Relaxed structures: HfTiTe4

The Ti and Hf atoms of HfTiTe4 were arranged in different patterns on the sites that they share. All patterns used one cell of 24 atoms with 8 of these sites, and the atoms and the lattice relaxed.

HfTiTe4 (P2/m), relaxed in r2SCAN+D3(BJ):
{"group": "P2/m", "cell": {"a": 6.651, "b": 3.879, "c": 6.722, "beta": 90.02}, "sites": [["Hf", "1a", 0, 0, 0], ["Te", "2m", 0.2546, 0, 0.3414], ["Te", "2n", 0.2623, 0.5, 0.8256], ["Ti", "1f", 0, 0.5, 0.5]]}

HfTiTe4 (P2/m), relaxed in rVV10:
{"group": "P2/m", "cell": {"a": 6.674, "b": 3.926, "c": 6.796, "beta": 90.03}, "sites": [["Hf", "1a", 0, 0, 0], ["Te", "2m", 0.258, 0, 0.6586], ["Te", "2n", 0.266, 0.5, 0.1745], ["Ti", "1f", 0, 0.5, 0.5]]}

HfTiTe4 (P2/c), relaxed in rVV10:
{"group": "P2/c", "cell": {"a": 6.679, "b": 7.859, "c": 6.786, "beta": 90.21}, "sites": [["Hf", "2f", 0.5, 0.3747, 0.75], ["Te", "4g", 0.2351, 0.369, 0.0871], ["Te", "4g", 0.2412, 0.1178, 0.5783], ["Ti", "2f", 0.5, 0.1216, 0.25]]}

HfTiTe4 (C2/m), relaxed in r2SCAN+D3(BJ):
{"group": "C2/m", "cell": {"a": 13.323, "b": 15.52, "c": 9.453, "beta": 134.72}, "sites": [["Hf", "4e", 0.25, 0.25, 0], ["Hf", "4h", 0, 0.1252, 0.5], ["Te", "4i", 0.0416, 0.5, 0.3342], ["Te", "4i", 0.042, 0, 0.3231], ["Te", "8j", 0.0493, 0.2536, 0.3374], ["Te", "8j", 0.2008, 0.3787, 0.1619], ["Te", "8j", 0.2083, 0.1221, 0.1723], ["Ti", "4h", 0, 0.3767, 0.5], ["Ti", "4i", 0.2485, 0.5, 0.9951]]}

HfTiTe4 (C2/m), relaxed in rVV10:
{"group": "C2/m", "cell": {"a": 13.368, "b": 15.709, "c": 9.512, "beta": 134.48}, "sites": [["Hf", "4e", 0.25, 0.25, 0], ["Hf", "4h", 0, 0.3748, 0.5], ["Te", "4i", 0.0435, 0.5, 0.3227], ["Te", "4i", 0.0437, 0, 0.3342], ["Te", "8j", 0.051, 0.2464, 0.3372], ["Te", "8j", 0.1991, 0.1213, 0.162], ["Te", "8j", 0.2065, 0.3778, 0.1725], ["Ti", "4h", 0, 0.123, 0.5], ["Ti", "4i", 0.248, 0, 0.994]]}

HfTiTe4 (P-1), relaxed in rVV10:
{"group": "P-1", "cell": {"a": 9.522, "b": 9.54, "c": 10.307, "alpha": 117.11, "beta": 117.02, "gamma": 90.84}, "sites": [["Hf", "2i", 0.0633, 0.8133, 0.8768], ["Hf", "2i", 0.192, 0.4369, 0.6268], ["Te", "2i", 0.0211, 0.1092, 0.8664], ["Te", "2i", 0.1029, 0.5148, 0.8813], ["Te", "2i", 0.1551, 0.7377, 0.6234], ["Te", "2i", 0.2301, 0.1361, 0.6242], ["Te", "2i", 0.2834, 0.3553, 0.3735], ["Te", "2i", 0.352, 0.7684, 0.3743], ["Te", "2i", 0.4063, 0.984, 0.1309], ["Te", "2i", 0.4674, 0.3897, 0.1169], ["Ti", "2i", 0.3175, 0.0615, 0.3771], ["Ti", "2i", 0.4386, 0.6886, 0.127]]}
